Relaxed structures: Ni3Pb2S2

Biaxial strain was applied to Ni3Pb2S2 in the (0001) plane. Positive strain is tensile. The atoms and the rest of the lattice relaxed, so that the only stress is the imposed one.

Ni3Pb2S2 (R-3m), relaxed in PBE (GPAW):
{"group": "R-3m", "cell": {"a": 5.685, "c": 13.745}, "sites": [["Ni", "9d", 0, 0.5, 0.5], ["Pb", "3a", 0, 0, 0], ["Pb", "3b", 0, 0, 0.5], ["S", "6c", 0, 0, 0.2715]]}

Ni3Pb2S2 (R-3m), relaxed in LDA (SIESTA):
{"group": "R-3m", "cell": {"a": 5.449, "c": 13.503}, "sites": [["Ni", "9d", 0, 0.5, 0.5], ["Pb", "3a", 0, 0, 0], ["Pb", "3b", 0, 0, 0.5], ["S", "6c", 0, 0, 0.276]]}

Ni3Pb2S2 (R-3m), -1.5% biaxial strain in the (0001) plane, relaxed in r2SCAN (VASP):
{"group": "R-3m", "cell": {"a": 5.542, "c": 13.812}, "sites": [["Ni", "9d", 0, 0.5, 0.5], ["Pb", "3a", 0, 0, 0], ["Pb", "3b", 0, 0, 0.5], ["S", "6c", 0, 0, 0.2728]]}

Ni3Pb2S2 (R-3m), -1.5% biaxial strain in the (0001) plane, relaxed in PBEsol (VASP):
{"group": "R-3m", "cell": {"a": 5.467, "c": 13.717}, "sites": [["Ni", "9d", 0, 0.5, 0.5], ["Pb", "3a", 0, 0, 0], ["Pb", "3b", 0, 0, 0.5], ["S", "6c", 0, 0, 0.2748]]}

Ni3Pb2S2 (R-3m), -1.5% biaxial strain in the (0001) plane, relaxed in PBE (GPAW):
{"group": "R-3m", "cell": {"a": 5.599, "c": 13.946}, "sites": [["Ni", "9d", 0, 0.5, 0.5], ["Pb", "3a", 0, 0, 0], ["Pb", "3b", 0, 0, 0.5], ["S", "6c", 0, 0, 0.2723]]}

Ni3Pb2S2 (R-3m), -1.5% biaxial strain in the (0001) plane, relaxed in SCAN (VASP):
{"group": "R-3m", "cell": {"a": 5.529, "c": 13.711}, "sites": [["Ni", "9d", 0, 0.5, 0.5], ["Pb", "3a", 0, 0, 0], ["Pb", "3b", 0, 0, 0.5], ["S", "6c", 0, 0, 0.2732]]}

Ni3Pb2S2 (R-3m), -1.5% biaxial strain in the (0001) plane, relaxed in LDA (SIESTA):
{"group": "R-3m", "cell": {"a": 5.367, "c": 13.695}, "sites": [["Ni", "9d", 0, 0.5, 0.5], ["Pb", "3a", 0, 0, 0], ["Pb", "3b", 0, 0, 0.5], ["S", "6c", 0, 0, 0.2767]]}

Ni3Pb2S2 (R-3m), +1.5% biaxial strain in the (0001) plane, relaxed in r2SCAN (VASP):
{"group": "R-3m", "cell": {"a": 5.711, "c": 13.456}, "sites": [["Ni", "9d", 0, 0.5, 0.5], ["Pb", "3a", 0, 0, 0], ["Pb", "3b", 0, 0, 0.5], ["S", "6c", 0, 0, 0.2711]]}

Ni3Pb2S2 (R-3m), +1.5% biaxial strain in the (0001) plane, relaxed in PBEsol (VASP):
{"group": "R-3m", "cell": {"a": 5.634, "c": 13.365}, "sites": [["Ni", "9d", 0, 0.5, 0.5], ["Pb", "3a", 0, 0, 0], ["Pb", "3b", 0, 0, 0.5], ["S", "6c", 0, 0, 0.2731]]}

Ni3Pb2S2 (R-3m), +1.5% biaxial strain in the (0001) plane, relaxed in PBE (GPAW):
{"group": "R-3m", "cell": {"a": 5.769, "c": 13.57}, "sites": [["Ni", "9d", 0, 0.5, 0.5], ["Pb", "3a", 0, 0, 0], ["Pb", "3b", 0, 0, 0.5], ["S", "6c", 0, 0, 0.2706]]}

Ni3Pb2S2 (R-3m), +1.5% biaxial strain in the (0001) plane, relaxed in SCAN (VASP):
{"group": "R-3m", "cell": {"a": 5.697, "c": 13.328}, "sites": [["Ni", "9d", 0, 0.5, 0.5], ["Pb", "3a", 0, 0, 0], ["Pb", "3b", 0, 0, 0.5], ["S", "6c", 0, 0, 0.2716]]}

Ni3Pb2S2 (R-3m), +1.5% biaxial strain in the (0001) plane, relaxed in LDA (SIESTA):
{"group": "R-3m", "cell": {"a": 5.531, "c": 13.331}, "sites": [["Ni", "9d", 0, 0.5, 0.5], ["Pb", "3a", 0, 0, 0], ["Pb", "3b", 0, 0, 0.5], ["S", "6c", 0, 0, 0.275]]}

Ni3Pb2S2 (R-3m), +3% biaxial strain in the (0001) plane, relaxed in r2SCAN (VASP):
{"group": "R-3m", "cell": {"a": 5.795, "c": 13.308}, "sites": [["Ni", "9d", 0, 0.5, 0.5], ["Pb", "3a", 0, 0, 0], ["Pb", "3b", 0, 0, 0.5], ["S", "6c", 0, 0, 0.27]]}

Ni3Pb2S2 (R-3m), +3% biaxial strain in the (0001) plane, relaxed in PBEsol (VASP):
{"group": "R-3m", "cell": {"a": 5.717, "c": 13.222}, "sites": [["Ni", "9d", 0, 0.5, 0.5], ["Pb", "3a", 0, 0, 0], ["Pb", "3b", 0, 0, 0.5], ["S", "6c", 0, 0, 0.272]]}

Ni3Pb2S2 (R-3m), +3% biaxial strain in the (0001) plane, relaxed in PBE (GPAW):
{"group": "R-3m", "cell": {"a": 5.855, "c": 13.416}, "sites": [["Ni", "9d", 0, 0.5, 0.5], ["Pb", "3a", 0, 0, 0], ["Pb", "3b", 0, 0, 0.5], ["S", "6c", 0, 0, 0.2695]]}

Ni3Pb2S2 (R-3m), +3% biaxial strain in the (0001) plane, relaxed in SCAN (VASP):
{"group": "R-3m", "cell": {"a": 5.782, "c": 13.176}, "sites": [["Ni", "9d", 0, 0.5, 0.5], ["Pb", "3a", 0, 0, 0], ["Pb", "3b", 0, 0, 0.5], ["S", "6c", 0, 0, 0.2705]]}

Ni3Pb2S2 (R-3m), +3% biaxial strain in the (0001) plane, relaxed in LDA (SIESTA):
{"group": "R-3m", "cell": {"a": 5.612, "c": 13.183}, "sites": [["Ni", "9d", 0, 0.5, 0.5], ["Pb", "3a", 0, 0, 0], ["Pb", "3b", 0, 0, 0.5], ["S", "6c", 0, 0, 0.274]]}

Ni3Pb2S2 (R-3m), +3% biaxial strain in the (0001) plane, other dimensions held, relaxed in r2SCAN (VASP):
{"group": "R-3m", "cell": {"a": 5.795, "c": 13.612}, "sites": [["Ni", "9d", 0, 0.5, 0.5], ["Pb", "3a", 0, 0, 0], ["Pb", "3b", 0, 0, 0.5], ["S", "6c", 0, 0, 0.2684]]}

Ni3Pb2S2 (R-3m), +3% biaxial strain in the (0001) plane, other dimensions held, relaxed in PBEsol (VASP):
{"group": "R-3m", "cell": {"a": 5.717, "c": 13.531}, "sites": [["Ni", "9d", 0, 0.5, 0.5], ["Pb", "3a", 0, 0, 0], ["Pb", "3b", 0, 0, 0.5], ["S", "6c", 0, 0, 0.2702]]}

Ni3Pb2S2 (R-3m), +3% biaxial strain in the (0001) plane, other dimensions held, relaxed in PBE (GPAW):
{"group": "R-3m", "cell": {"a": 5.855, "c": 13.747}, "sites": [["Ni", "9d", 0, 0.5, 0.5], ["Pb", "3a", 0, 0, 0], ["Pb", "3b", 0, 0, 0.5], ["S", "6c", 0, 0, 0.2676]]}

Ni3Pb2S2 (R-3m), +3% biaxial strain in the (0001) plane, other dimensions held, relaxed in SCAN (VASP):
{"group": "R-3m", "cell": {"a": 5.782, "c": 13.523}, "sites": [["Ni", "9d", 0, 0.5, 0.5], ["Pb", "3a", 0, 0, 0], ["Pb", "3b", 0, 0, 0.5], ["S", "6c", 0, 0, 0.2686]]}

Ni3Pb2S2 (R-3m), +3% biaxial strain in the (0001) plane, other dimensions held, relaxed in LDA (SIESTA):
{"group": "R-3m", "cell": {"a": 5.612, "c": 13.503}, "sites": [["Ni", "9d", 0, 0.5, 0.5], ["Pb", "3a", 0, 0, 0], ["Pb", "3b", 0, 0, 0.5], ["S", "6c", 0, 0, 0.2722]]}
